Relaxed structures from a DFT study of N on Ge's site in GeSi (F-43m)

They can include metastable forms and reference structures, such as a clean host or a free molecule. Learned potentials proposed many of the starting structures, and made any amorphous part.

A periodic cell (Ge26NSi27, charge +1), relaxed in r2SCAN:
54
Lattice="-8.3202 0 8.3202 0 8.3202 8.3202 -8.3202 8.3202 0" pbc="T T T"
Ge -2.716 2.719 0.038
Ge -5.587 5.593 0.026
Ge -2.728 0.034 2.724
Ge -0.032 2.723 2.717
Ge -8.302 5.589 2.733
Ge -5.593 8.286 2.726
Ge -5.539 2.778 2.774
Ge -2.775 5.537 2.78
Si -4.158 4.162 4.16
Si -6.932 6.931 4.169
Si -9.709 9.716 4.169
Ge -2.776 2.778 5.544
Ge -5.543 5.538 5.54
Ge -8.321 8.316 5.545
Ge -5.595 0.036 5.598
Ge -8.283 2.724 5.6
Ge -11.096 5.548 5.552
Ge -0.022 5.595 5.592
Ge -2.723 8.283 5.595
Ge -5.553 11.083 5.553
Si -6.933 4.179 6.935
Si -9.707 6.942 6.935
Si -4.173 6.932 6.929
Si -12.466 9.714 6.934
Si -6.944 9.709 6.936
Si -9.708 12.48 6.93
Ge -5.604 2.72 8.286
Ge -8.319 5.556 8.32
Ge -2.732 5.593 8.293
Ge -11.09 8.319 8.327
Ge -5.552 8.319 8.313
Ge -8.32 11.098 8.322
N -8.317 16.631 8.321
Si -15.45 9.513 9.508
Si -9.519 15.454 9.517
Si -9.704 4.179 9.707
Si -12.466 6.931 9.713
Si -6.929 6.94 9.707
Si -9.697 9.708 9.705
Si -4.173 9.711 9.706
Si -12.473 12.482 9.721
Si -6.93 12.481 9.713
Ge -8.316 8.318 11.094
Ge -11.088 11.083 11.087
Ge -13.865 13.865 11.095
Si -9.705 6.932 12.468
Si -12.48 9.723 12.481
Si -6.927 9.717 12.469
Si -15.237 12.483 12.488
Si -9.728 12.484 12.477
Si -12.481 15.249 12.483
Si -12.488 12.482 15.24
Si -9.51 9.518 15.449
Si -15.443 15.459 15.45

A periodic cell (Ge26NSi27, charge -1), relaxed in r2SCAN:
54
Lattice="-8.3202 0 8.3202 0 8.3202 8.3202 -8.3202 8.3202 0" pbc="T T T"
Ge -2.736 2.746 0.021
N -0.369 0.343 0.387
Ge -2.748 0.024 2.744
Ge -0.022 2.749 2.736
Ge -5.643 8.301 2.669
Ge -5.575 2.795 2.782
Si -6.936 6.927 4.148
Si -4.159 4.173 4.157
Si -9.727 9.737 4.173
Ge -5.54 5.553 5.543
Ge -8.322 8.322 5.531
Ge -2.783 2.795 5.571
Ge -2.662 8.296 5.649
Ge -8.284 2.654 5.656
Si -6.92 4.16 6.927
Si -9.699 6.926 6.917
Si -4.145 6.927 6.94
Si -12.499 9.669 6.894
Si -6.922 9.701 6.921
Si -9.659 12.508 6.904
Ge -5.646 2.652 8.287
Ge -8.314 5.54 8.315
Ge -11.097 8.305 8.305
Ge -5.534 8.321 8.322
Ge -8.308 11.09 8.308
Ge -10.981 13.952 8.316
Si -15.612 9.542 9.534
Si -9.553 15.615 9.553
Si -9.723 4.193 9.722
Si -12.508 6.909 9.662
Si -6.917 6.926 9.703
Si -9.69 9.687 9.692
Si -4.177 9.738 9.725
Si -12.451 12.439 9.657
Si -6.908 12.509 9.661
Ge -13.827 13.826 11.04
Ge -8.317 13.95 10.988
Ge -11.106 5.583 11.101
Ge -8.305 8.306 11.101
Ge -11.078 11.066 11.084
Si -15.205 12.419 12.406
Si -12.415 15.202 12.414
Si -9.662 6.904 12.507
Si -12.458 9.66 12.464
Si -6.894 9.671 12.504
Si -9.656 12.442 12.459
Ge -13.837 11.054 13.839
Ge -16.533 13.826 13.826
Ge -11.045 13.827 13.832
Ge -13.823 16.535 13.823
Si -12.412 12.422 15.212
Si -15.266 15.283 15.251
Si -9.526 9.535 15.618
Ge -13.837 13.835 16.534

A periodic cell (Ge26NSi27, charge -3), relaxed in r2SCAN:
54
Lattice="-8.3202 0 8.3202 0 8.3202 8.3202 -8.3202 8.3202 0" pbc="T T T"
Ge -5.497 5.51 0.042
Ge -5.484 2.73 2.835
Ge -8.277 5.508 2.825
Si -6.889 7.005 4.109
Si -9.684 9.727 4.124
Si -4.133 4.211 4.186
Ge -11.097 5.562 5.543
Ge -8.309 8.326 5.535
Ge -11.1 11.066 5.541
Ge -8.306 2.847 5.591
Ge -5.503 5.643 5.554
Ge -8.305 13.884 5.597
Si -6.86 4.221 6.943
Si -9.696 6.949 6.941
Si -4.068 7.004 6.946
Si -6.913 9.723 6.931
Si -9.715 12.466 6.927
Si -12.514 9.728 6.959
Ge -11.05 2.843 8.333
Ge -8.302 5.564 8.336
Ge -11.101 8.326 8.331
Ge -5.508 8.346 8.333
Ge -8.302 11.097 8.338
Ge -11.046 13.882 8.338
Ge -14.021 10.957 8.381
N -8.048 15.802 8.597
Si -15.963 9.289 8.996
Si -9.402 15.189 9.544
Si -12.529 7.005 9.749
Si -6.915 6.968 9.726
Si -9.708 9.724 9.727
Si -4.08 9.719 9.718
Si -12.527 12.455 9.662
Si -9.699 4.221 9.776
Si -6.876 12.437 9.763
Ge -14.101 8.536 10.855
Ge -16.584 10.962 10.938
Ge -10.956 16.57 11.002
Ge -11.085 5.643 11.137
Ge -8.306 8.347 11.133
Ge -11.13 11.102 11.098
Ge -13.864 13.852 11.099
Si -12.528 9.657 12.431
Si -15.301 12.456 12.437
Si -9.717 12.479 12.491
Si -12.488 15.281 12.474
Si -9.694 7.005 12.572
Si -6.922 9.722 12.561
Ge -13.863 11.103 13.829
Ge -10.972 8.502 13.989
Ge -13.957 16.574 14.007
Si -12.47 12.478 15.243
Si -9.431 9.791 15.527
Si -15.42 15.194 15.562

A periodic cell (Ge26NSi27, charge -3, atomic moments summing to 0.8 μB), relaxed in r2SCAN:
54
Lattice="-8.3202 0 8.3202 0 8.3202 8.3202 -8.3202 8.3202 0" pbc="T T T"
Si -6.977 6.985 4.043
Si -4.201 4.193 4.12
Si -9.722 9.724 4.08
Ge -2.842 2.727 5.479
Ge -0.058 5.524 5.513
Ge -5.569 5.637 5.475
Ge -8.344 8.332 5.497
Ge -8.291 2.629 5.717
Si -6.916 4.236 6.884
Si -9.73 6.952 6.91
Si -4.13 6.988 6.871
Si -12.559 9.72 6.918
Si -6.94 9.702 6.913
Si -9.767 12.433 6.873
N -8.624 15.966 8.021
Ge -10.926 2.628 8.336
Ge -5.543 2.875 8.315
Ge -2.808 5.522 8.262
Ge -8.332 5.569 8.312
Ge -11.142 8.33 8.299
Ge -5.537 8.312 8.308
Ge -8.35 11.078 8.292
Ge -5.634 13.865 8.277
Si -9.567 15.269 9.369
Si -15.502 9.886 9.458
Si -9.764 4.235 9.721
Si -6.929 6.939 9.716
Si -12.599 6.984 9.665
Si -9.729 9.701 9.702
Si -4.119 9.685 9.707
Si -6.94 12.448 9.701
Si -12.458 12.509 9.732
Ge -14.024 8.476 10.936
Ge -8.362 13.862 11.012
Ge -10.98 16.543 10.964
Ge -8.328 2.879 11.094
Ge -11.167 5.636 11.073
Ge -8.334 8.313 11.108
Ge -5.552 11.044 11.086
Ge -11.099 11.081 11.126
Ge -13.832 13.903 11.13
Si -9.774 6.988 12.514
Si -12.476 9.651 12.489
Si -6.927 9.683 12.521
Si -9.658 12.412 12.542
Si -15.231 12.511 12.504
Si -12.442 15.312 12.515
Ge -13.838 11.085 13.865
Ge -11.095 13.821 13.866
Ge -10.93 8.505 14.036
Ge -13.995 16.539 13.982
Si -12.421 12.418 15.306
Si -15.593 15.271 15.399
Si -8.933 9.442 16.029

A periodic cell (Ge26NSi27, charge -2, atomic moments summing to 0.5 μB), relaxed in r2SCAN:
54
Lattice="-8.3202 0 8.3202 0 8.3202 8.3202 -8.3202 8.3202 0" pbc="T T T"
Ge -5.503 5.526 0.059
Ge -0.037 2.632 2.607
Ge -5.487 2.736 2.833
Ge -8.263 5.527 2.817
Si -6.873 6.989 4.133
Si -9.713 9.685 4.13
Si -4.127 4.195 4.193
Ge -8.309 2.877 5.548
Ge -8.305 8.317 5.538
Ge -11.096 11.055 5.546
Ge -5.476 5.636 5.563
Ge -8.288 13.856 5.609
Si -6.879 4.237 6.915
Si -9.704 6.947 6.935
Si -12.509 9.685 6.931
Si -6.914 9.707 6.938
Si -9.707 12.441 6.934
Si -4.056 6.985 6.976
Ge -5.713 2.629 8.287
Ge -11.094 2.874 8.331
Ge -8.31 5.565 8.328
Ge -11.098 8.318 8.336
Ge -5.51 8.334 8.338
Ge -8.293 11.084 8.346
Ge -11.032 13.856 8.352
N -8.019 15.93 8.622
Si -15.988 9.428 8.972
Si -9.379 15.239 9.554
Si -6.92 6.955 9.721
Si -9.7 9.709 9.727
Si -4.096 9.726 9.712
Si -12.542 12.41 9.672
Si -9.726 4.238 9.757
Si -12.505 6.99 9.766
Si -6.879 12.441 9.762
Ge -14.027 8.492 10.931
Ge -10.984 16.567 10.988
Ge -8.301 8.335 11.133
Ge -11.117 11.085 11.1
Ge -13.878 13.826 11.084
Ge -11.076 5.635 11.163
Si -15.289 12.409 12.419
Si -12.477 9.656 12.482
Si -6.928 9.728 12.546
Si -9.73 12.507 12.463
Si -12.508 15.262 12.455
Si -9.664 6.983 12.584
Ge -13.86 11.084 13.842
Ge -11.107 13.892 13.854
Ge -10.933 8.453 14.027
Ge -13.972 16.57 13.981
Si -12.498 12.506 15.23
Si -9.45 9.877 15.511
Si -15.405 15.24 15.585

A periodic cell (Ge26NSi27, atomic moments summing to 0.4 μB), relaxed in r2SCAN:
54
Lattice="-8.3202 0 8.3202 0 8.3202 8.3202 -8.3202 8.3202 0" pbc="T T T"
Ge -2.739 2.74 0.038
N -0.303 0.285 0.315
Ge -2.746 0.038 2.744
Ge -0.035 2.742 2.738
Ge -8.31 5.631 2.683
Ge -5.64 8.301 2.68
Ge -5.572 2.797 2.79
Ge -2.789 5.571 2.788
Si -4.167 4.177 4.167
Si -6.936 6.933 4.157
Si -9.728 9.735 4.185
Ge -5.548 5.556 5.549
Ge -8.323 8.323 5.537
Ge -2.79 2.797 5.57
Ge -2.675 8.297 5.646
Ge -8.286 2.67 5.654
Si -6.929 4.17 6.932
Si -9.697 6.931 6.923
Si -4.156 6.934 6.937
Si -12.487 9.686 6.917
Si -6.927 9.702 6.926
Si -9.681 12.497 6.92
Ge -5.649 2.668 8.286
Ge -8.322 5.542 8.323
Ge -2.68 5.634 8.306
Ge -11.088 8.309 8.309
Ge -5.539 8.324 8.322
Ge -8.309 11.091 8.309
Si -15.598 9.538 9.53
Si -9.547 15.605 9.546
Si -9.724 4.192 9.725
Si -12.486 6.93 9.685
Si -6.922 6.931 9.698
Si -9.691 9.697 9.693
Si -4.189 9.735 9.729
Si -12.454 12.452 9.671
Si -6.922 12.496 9.683
Ge -13.842 13.835 11.047
Ge -8.308 8.309 11.09
Ge -11.08 11.071 11.083
Si -15.209 12.416 12.412
Si -12.411 15.199 12.411
Si -9.683 6.928 12.488
Si -12.463 9.675 12.467
Si -6.918 9.687 12.491
Si -9.672 12.455 12.459
Ge -13.847 11.058 13.849
Ge -16.606 13.806 13.797
Ge -11.051 13.836 13.846
Ge -13.795 16.602 13.794
Si -15.119 15.132 15.117
Si -12.414 12.418 15.215
Si -9.527 9.537 15.603
Ge -13.802 13.809 16.611

A periodic cell (Ge26NSi27, charge +1), relaxed in r2SCAN:
54
Lattice="-8.3202 0 8.3202 0 8.3202 8.3202 -8.3202 8.3202 0" pbc="T T T"
Ge -2.693 2.672 0.022
Ge -2.701 0.039 2.686
Ge -2.799 5.518 2.75
Ge -0.009 2.851 2.842
Ge -5.492 8.277 2.835
Si -4.18 4.148 4.144
Si -6.955 6.936 4.167
Si -9.697 9.712 4.164
Ge -2.8 2.753 5.525
Ge -5.578 5.516 5.525
Ge -5.644 0.04 5.631
Ge -8.307 2.676 5.631
Ge -11.09 5.564 5.561
Ge -0.043 5.586 5.584
Ge -8.315 8.331 5.557
Ge -2.75 8.253 5.58
Ge -5.536 11.106 5.587
Si -6.958 4.165 6.944
Si -4.207 6.911 6.916
Si -9.704 6.956 6.945
Si -12.48 9.71 6.948
Si -6.939 9.72 6.947
Si -9.736 12.462 6.913
N -0.254 8.074 8.062
Ge -5.488 2.847 8.311
Ge -8.319 5.563 8.331
Ge -2.754 5.582 8.281
Ge -11.09 8.331 8.335
Ge -5.553 8.318 8.316
Ge -8.331 11.107 8.318
Ge -5.64 13.947 8.325
Si -9.557 15.441 9.39
Si -9.702 4.163 9.692
Si -12.481 6.935 9.694
Si -6.936 6.953 9.715
Si -9.701 9.722 9.712
Si -4.177 9.716 9.707
Si -6.942 12.492 9.709
Si -12.42 12.555 9.773
Si -15.032 9.921 9.936
Ge -8.326 13.943 11.013
Ge -5.529 5.602 11.121
Ge -8.334 8.319 11.099
Ge -11.066 11.104 11.115
Ge -5.566 11.092 11.083
Si -9.731 6.91 12.446
Si -6.941 9.716 12.473
Si -12.428 9.754 12.545
Si -9.696 12.504 12.501
Si -12.462 15.303 12.511
Si -15.195 12.561 12.556
Si -12.469 12.505 15.277
Si -9.537 9.392 15.426
Si -15.583 15.454 15.422

A periodic cell (Ge26NSi27, atomic moments summing to 0.4 μB), relaxed in r2SCAN:
54
Lattice="-8.3202 0 8.3202 0 8.3202 8.3202 -8.3202 8.3202 0" pbc="T T T"
Ge -2.711 2.712 0.029
Ge -0.019 2.714 2.712
Ge -5.603 8.301 2.716
Ge -5.548 2.785 2.774
Ge -2.775 5.55 2.778
Si -4.159 4.168 4.16
Si -6.941 6.931 4.157
Si -9.719 9.713 4.157
Ge -2.77 2.785 5.546
Ge -5.544 5.55 5.542
Ge -8.322 8.323 5.541
Ge -5.545 11.084 5.547
Ge -8.295 2.713 5.61
Ge -13.907 8.319 5.591
Ge -2.715 8.298 5.606
Si -6.929 4.174 6.933
Si -9.709 6.942 6.931
Si -4.161 6.93 6.939
Si -12.477 9.713 6.921
Si -6.937 9.711 6.936
Si -9.706 12.498 6.934
Ge -5.606 2.713 8.298
Ge -8.319 5.555 8.32
Ge -11.096 8.324 8.321
Ge -5.542 8.325 8.32
Ge -8.32 11.102 8.32
Ge -11.046 13.918 8.329
N -8.316 16.632 8.321
Si -15.463 9.515 9.491
Si -9.535 15.476 9.524
Si -9.705 4.175 9.71
Si -12.479 6.931 9.702
Si -6.929 6.943 9.71
Si -9.701 9.711 9.706
Si -4.162 9.712 9.722
Si -12.485 12.472 9.711
Si -6.934 12.497 9.707
Ge -8.333 13.918 11.043
Ge -8.317 8.324 11.1
Ge -2.734 8.318 11.052
Ge -11.095 11.084 11.094
Ge -13.868 13.857 11.093
Si -9.698 6.93 12.483
Si -12.479 9.703 12.481
Si -6.918 9.712 12.482
Si -15.248 12.473 12.478
Si -9.711 12.472 12.485
Si -12.481 15.244 12.481
Ge -16.628 13.92 13.919
Ge -11.093 13.857 13.868
Si -12.476 12.472 15.251
Si -15.433 15.48 15.434
Si -9.497 9.512 15.467
Ge -13.915 13.92 16.632

A periodic cell (Ge26NSi27, atomic moments summing to 0.4 μB), relaxed in r2SCAN:
54
Lattice="-8.3202 0 8.3202 0 8.3202 8.3202 -8.3202 8.3202 0" pbc="T T T"
Ge -2.714 2.715 0.032
N -0.061 0.06 0.073
Ge -2.732 0.011 2.731
Ge -0.026 2.715 2.714
Ge -5.613 8.301 2.701
Ge -5.554 2.788 2.78
Ge -2.776 5.557 2.78
Si -4.159 4.172 4.161
Si -6.937 6.932 4.156
Si -9.721 9.719 4.167
Ge -5.543 5.553 5.543
Ge -8.32 8.323 5.539
Ge -5.537 11.076 5.539
Ge -8.29 2.698 5.622
Ge -2.776 2.789 5.554
Ge -2.699 8.298 5.618
Si -6.926 4.171 6.93
Si -9.701 6.934 6.926
Si -4.156 6.932 6.938
Si -12.478 9.701 6.917
Si -6.93 9.708 6.931
Si -9.694 12.497 6.927
Ge -5.619 2.694 8.291
Ge -8.316 5.547 8.32
Ge -11.09 8.314 8.312
Ge -5.539 8.323 8.321
Ge -8.315 11.096 8.316
Ge -11.031 13.927 8.32
Si -15.511 9.511 9.49
Si -9.534 15.51 9.53
Si -9.71 4.179 9.714
Si -12.48 6.929 9.694
Si -6.925 6.937 9.705
Si -9.697 9.702 9.7
Si -4.169 9.719 9.724
Si -12.476 12.464 9.699
Si -6.926 12.495 9.697
Ge -8.321 13.925 11.032
Ge -8.311 8.317 11.097
Ge -11.088 11.079 11.088
Ge -13.858 13.851 11.079
Si -9.69 6.927 12.486
Si -12.472 9.694 12.474
Si -6.915 9.702 12.486
Si -15.235 12.453 12.454
Si -9.699 12.465 12.477
Si -12.457 15.23 12.458
Ge -11.079 13.85 13.86
Ge -16.613 13.888 13.885
Ge -13.873 16.619 13.877
Si -12.455 12.454 15.24
Si -15.362 15.403 15.363
Si -9.494 9.512 15.512
Ge -13.883 13.89 16.619

A periodic cell (Ge26NSi27, charge -1), relaxed in r2SCAN:
54
Lattice="-8.3202 0 8.3202 0 8.3202 8.3202 -8.3202 8.3202 0" pbc="T T T"
Ge -2.655 2.67 0.028
Ge -8.311 5.663 2.692
Ge -10.986 8.338 2.692
Ge -5.542 2.785 2.779
Si -6.905 6.984 4.148
Si -4.159 4.177 4.162
Si -9.668 9.742 4.15
Ge -2.786 2.756 5.535
Ge -5.581 5.537 5.538
Ge -11.068 5.554 5.57
Ge -0.014 5.576 5.567
Ge -8.303 8.339 5.555
Ge -2.76 8.304 5.563
Ge -8.293 2.669 5.665
Ge -13.945 8.338 5.655
Si -4.18 6.924 6.917
Si -6.92 9.735 6.948
Si -9.725 12.481 6.916
Si -6.904 4.139 6.977
Si -9.68 6.953 6.959
Si -12.489 9.74 6.973
N -0.436 7.856 7.88
Ge -8.302 5.54 8.34
Ge -2.755 5.577 8.305
Ge -13.946 5.665 8.33
Ge -11.083 8.338 8.337
Ge -5.534 8.329 8.325
Ge -8.314 11.123 8.325
Ge -13.832 11.118 8.413
Si -9.556 15.431 9.346
Si -9.664 4.14 9.739
Si -6.918 6.948 9.723
Si -12.491 6.985 9.736
Si -15.265 9.694 9.7
Si -9.691 9.734 9.721
Si -4.146 9.719 9.725
Si -6.919 12.512 9.72
Si -12.43 12.54 9.754
Ge -11.103 5.538 11.062
Ge -8.315 8.328 11.107
Ge -13.825 8.415 11.136
Ge -16.546 11.124 11.133
Ge -11.053 11.127 11.129
Ge -13.829 13.912 11.131
Si -9.723 6.925 12.463
Si -6.914 9.719 12.495
Si -12.418 9.754 12.542
Si -15.204 12.543 12.534
Si -9.653 12.504 12.511
Si -12.443 15.299 12.516
Ge -13.831 11.127 13.908
Si -12.448 12.505 15.307
Si -9.544 9.335 15.416
Si -15.61 15.43 15.404

A periodic cell (Ge26NSi27, charge -1), relaxed in r2SCAN:
54
Lattice="-8.3202 0 8.3202 0 8.3202 8.3202 -8.3202 8.3202 0" pbc="T T T"
Ge -2.701 2.7 0.017
Ge -0.005 2.7 2.698
Ge -5.554 2.794 2.771
Si -6.947 6.932 4.144
Si -9.724 9.712 4.149
Si -4.158 4.177 4.16
Ge -2.765 2.794 5.55
Ge -5.546 5.562 5.543
Ge -8.323 8.326 5.539
Ge -8.307 2.7 5.622
Ge -2.701 8.316 5.623
Si -6.925 4.168 6.929
Si -9.708 6.938 6.929
Si -4.149 6.93 6.948
Si -12.483 9.714 6.914
Si -6.933 9.715 6.934
Si -9.702 12.518 6.94
Ge -5.614 2.702 8.311
Ge -8.318 5.547 8.32
N -16.632 8.324 8.319
Ge -11.097 8.327 8.316
Ge -5.54 8.327 8.325
Ge -8.32 11.106 8.321
Ge -11.044 13.923 8.363
Si -15.494 9.507 9.453
Si -9.553 15.491 9.535
Si -9.709 4.169 9.715
Si -12.491 6.936 9.695
Si -6.929 6.939 9.711
Si -9.705 9.715 9.708
Si -4.155 9.712 9.731
Si -12.499 12.463 9.702
Si -6.937 12.517 9.703
Ge -13.939 8.323 11.02
Ge -8.365 13.923 11.04
Ge -11.094 5.563 11.095
Ge -8.316 8.326 11.102
Ge -11.101 11.088 11.101
Ge -13.87 13.85 11.093
Ge -11.062 16.61 11.061
Si -9.693 6.932 12.496
Si -12.477 9.687 12.482
Si -6.913 9.71 12.491
Si -15.261 12.462 12.465
Si -9.701 12.46 12.499
Si -12.483 15.24 12.481
Ge -13.859 11.086 13.859
Ge -11.093 13.85 13.869
Ge -16.597 13.927 13.923
Ge -13.898 16.613 13.905
Si -12.463 12.46 15.261
Si -15.42 15.496 15.419
Si -9.464 9.5 15.502
Ge -13.917 13.927 16.6

A periodic cell (Ge26NSi27, charge -2, atomic moments summing to 0.4 μB), relaxed in r2SCAN:
54
Lattice="-8.3202 0 8.3202 0 8.3202 8.3202 -8.3202 8.3202 0" pbc="T T T"
Ge -2.558 2.565 0.069
Si -4.18 4.174 4.129
Si -6.975 6.955 4.06
Si -9.695 9.71 4.106
Ge -2.813 2.726 5.494
Ge -0.052 5.548 5.522
Ge -5.557 5.61 5.478
Ge -8.325 8.316 5.517
Ge -8.232 2.571 5.751
Si -6.89 4.212 6.901
Si -9.701 6.927 6.927
Si -4.136 6.986 6.859
Si -12.519 9.709 6.934
Si -6.929 9.695 6.922
Si -9.749 12.443 6.885
Si -8.802 1.158 7.829
N -8.581 15.998 8.053
Ge -5.484 2.882 8.322
Ge -8.306 5.543 8.324
Ge -2.789 5.551 8.258
Ge -11.111 8.313 8.304
Ge -5.53 8.3 8.309
Ge -8.339 11.074 8.295
Ge -5.59 13.832 8.276
Si -9.544 15.272 9.39
Si -15.418 9.926 9.529
Si -9.732 4.212 9.737
Si -6.917 6.93 9.717
Si -12.57 6.958 9.656
Si -4.113 9.642 9.733
Si -9.711 9.692 9.704
Si -6.917 12.423 9.709
Si -12.418 12.527 9.739
Ge -14.024 8.412 10.929
Ge -8.353 13.83 11.036
Ge -10.963 16.534 11.003
Ge -8.306 2.885 11.142
Ge -11.152 5.609 11.072
Ge -8.322 8.302 11.106
Ge -5.532 11.033 11.097
Ge -11.091 11.066 11.116
Ge -13.822 13.895 11.126
Si -12.516 9.641 12.436
Si -9.773 6.984 12.497
Si -6.892 9.642 12.52
Si -15.211 12.53 12.53
Si -12.416 15.253 12.531
Si -9.649 12.359 12.564
Ge -13.838 11.067 13.86
Ge -11.059 13.79 13.888
Ge -10.986 8.503 13.966
Ge -13.94 16.532 13.987
Si -12.383 12.358 15.297
Si -15.556 15.272 15.406

A periodic cell (Ge26NSi27, charge -1), relaxed in r2SCAN:
54
Lattice="-8.3202 0 8.3202 0 8.3202 8.3202 -8.3202 8.3202 0" pbc="T T T"
Ge -2.545 2.573 0.102
Si -4.184 4.169 4.126
Si -6.975 6.958 4.059
Si -9.68 9.726 4.122
Ge -2.816 2.732 5.494
Ge -5.561 5.606 5.466
Ge -0.078 5.553 5.516
Ge -8.323 8.31 5.519
Ge -5.526 11.064 5.538
Ge -8.202 2.579 5.761
Si -4.149 6.982 6.844
Si -6.881 4.225 6.908
Si -9.699 6.928 6.93
Si -6.932 9.691 6.919
Si -9.745 12.436 6.883
Si -12.506 9.724 6.951
Si -8.774 1.191 7.853
N -8.582 16.012 8.049
Ge -2.794 5.553 8.229
Ge -5.474 2.904 8.329
Ge -8.306 5.546 8.324
Ge -11.11 8.308 8.308
Ge -5.534 8.296 8.299
Ge -8.339 11.068 8.292
Ge -5.58 13.806 8.303
Si -9.538 15.238 9.378
Si -15.404 9.952 9.547
Si -9.726 4.225 9.746
Si -6.918 6.934 9.712
Si -12.572 6.96 9.657
Si -4.117 9.634 9.723
Si -9.711 9.691 9.7
Si -6.916 12.398 9.713
Si -12.403 12.546 9.746
Ge -14.036 8.406 10.917
Ge -8.328 13.805 11.049
Ge -10.956 16.573 11.01
Ge -11.165 5.606 11.069
Ge -8.33 8.296 11.098
Ge -5.527 11.02 11.101
Ge -11.094 11.06 11.108
Ge -13.828 13.899 11.12
Ge -8.303 2.908 11.154
Si -12.543 9.652 12.411
Si -9.785 6.981 12.48
Si -6.903 9.634 12.512
Si -15.204 12.547 12.544
Si -12.411 15.221 12.537
Si -9.655 12.343 12.564
Ge -11.041 8.48 13.907
Ge -11.047 13.775 13.901
Ge -13.936 16.572 13.994
Si -12.385 12.344 15.293
Si -15.567 15.238 15.412

A periodic cell (Ge63NSi64, charge -2, atomic moments summing to 0.4 μB), relaxed in r2SCAN:
128
Lattice="-11.0936 0 11.0936 0 11.0936 11.0936 -11.0936 11.0936 0" pbc="T T T"
Ge -2.548 2.587 0.07
Si -6.95 6.935 4.143
Si -9.739 9.741 4.076
Si -12.459 12.493 4.114
Si -4.164 4.165 4.151
Ge -2.779 2.749 5.518
Ge -5.559 5.544 5.534
Ge -8.356 8.345 5.488
Ge -11.095 11.098 5.523
Ge -0.002 5.578 5.574
Si -6.942 4.164 6.929
Si -9.714 6.946 6.897
Si -4.175 6.939 6.918
Si -12.477 9.708 6.92
Si -6.952 9.704 6.897
Si -15.265 12.471 6.92
Si -9.703 12.479 6.922
Si -12.487 15.236 6.912
Ge -5.574 2.749 8.313
Ge -2.802 5.51 8.29
Ge -8.309 5.591 8.294
Ge -11.089 8.319 8.312
Ge -5.545 8.345 8.303
Ge -0.055 8.317 8.299
Ge -13.874 11.085 8.312
Ge -8.311 11.093 8.312
Ge -11.096 13.856 8.312
Ge -8.315 16.629 8.323
Ge -13.835 5.494 8.351
Ge -11.022 2.59 8.546
Si -4.117 9.755 9.627
Si -9.663 4.211 9.697
Si -12.472 6.934 9.714
Si -6.916 6.957 9.696
Si -15.264 9.707 9.71
Si -9.698 9.707 9.702
Si -18.069 12.491 9.726
Si -12.485 12.472 9.701
Si -6.91 12.47 9.707
Si -15.273 15.236 9.699
Si -9.706 15.241 9.706
Si -12.516 17.994 9.671
Si -11.595 1.189 10.593
N -11.372 21.583 10.817
Ge -2.794 8.317 11.037
Ge -8.256 2.888 11.111
Ge -11.077 5.556 11.11
Ge -5.519 5.577 11.091
Ge -13.873 8.319 11.098
Ge -8.303 8.328 11.099
Ge -16.662 11.098 11.092
Ge -11.093 11.083 11.093
Ge -5.51 11.074 11.08
Ge -8.314 13.845 11.089
Ge -13.874 13.856 11.091
Ge -11.109 16.628 11.077
Ge -5.507 16.573 11.085
Ge -8.409 19.439 11.069
Si -12.328 20.838 12.149
Si -20.969 12.709 12.309
Si -18.109 9.742 12.447
Si -12.492 4.21 12.523
Si -15.29 6.946 12.472
Si -9.693 6.952 12.494
Si -12.484 9.707 12.489
Si -6.907 9.714 12.484
Si -4.115 12.444 12.493
Si -15.264 12.479 12.485
Si -9.702 12.469 12.485
Si -12.48 15.241 12.481
Si -6.918 15.223 12.483
Si -17.973 15.315 12.514
Si -15.222 18.047 12.48
Si -9.703 17.992 12.483
Ge -19.567 11.193 13.713
Ge -13.723 22.129 13.745
Ge -16.698 8.347 13.832
Ge -11.118 19.439 13.775
Ge -11.074 2.89 13.927
Ge -13.892 5.592 13.877
Ge -11.087 8.329 13.884
Ge -13.874 11.093 13.876
Ge -8.309 11.085 13.879
Ge -11.097 13.845 13.873
Ge -5.523 13.833 13.866
Ge -16.631 13.873 13.889
Ge -13.864 16.628 13.872
Ge -8.318 16.604 13.868
Ge -19.381 16.684 13.898
Ge -16.603 19.427 13.876
Si -15.289 9.705 15.235
Si -18.095 12.475 15.185
Si -12.462 18.019 15.238
Si -15.171 20.817 15.218
Si -12.49 6.957 15.27
Si -9.702 9.714 15.281
Si -12.479 12.47 15.278
Si -6.914 12.462 15.272
Si -15.224 15.238 15.288
Si -9.702 15.223 15.268
Si -20.766 15.316 15.307
Si -17.989 18.063 15.29
Ge -13.883 8.345 16.642
Ge -16.677 11.109 16.604
Ge -19.392 13.873 16.649
Ge -13.854 19.39 16.636
Ge -16.632 22.137 16.646
Ge -11.106 11.074 16.679
Ge -13.86 13.832 16.695
Ge -8.32 13.832 16.663
Ge -16.62 16.632 16.659
Ge -11.1 16.573 16.679
Ge -19.404 19.427 16.677
Si -12.559 9.755 18.071
Si -15.227 12.399 18.055
Si -9.693 12.444 18.073
Si -17.992 15.239 18.055
Si -20.8 18.047 18.059
Si -15.225 18.003 18.054
Si -18.06 20.817 18.107
Si -12.431 15.126 18.156
Ge -16.586 13.834 19.421
Ge -16.643 19.39 19.426
Ge -13.711 11.266 19.57
Ge -19.532 22.127 19.556
Si -15.123 15.125 20.849
Si -18.041 18.02 20.817
Si -21.127 20.838 20.953
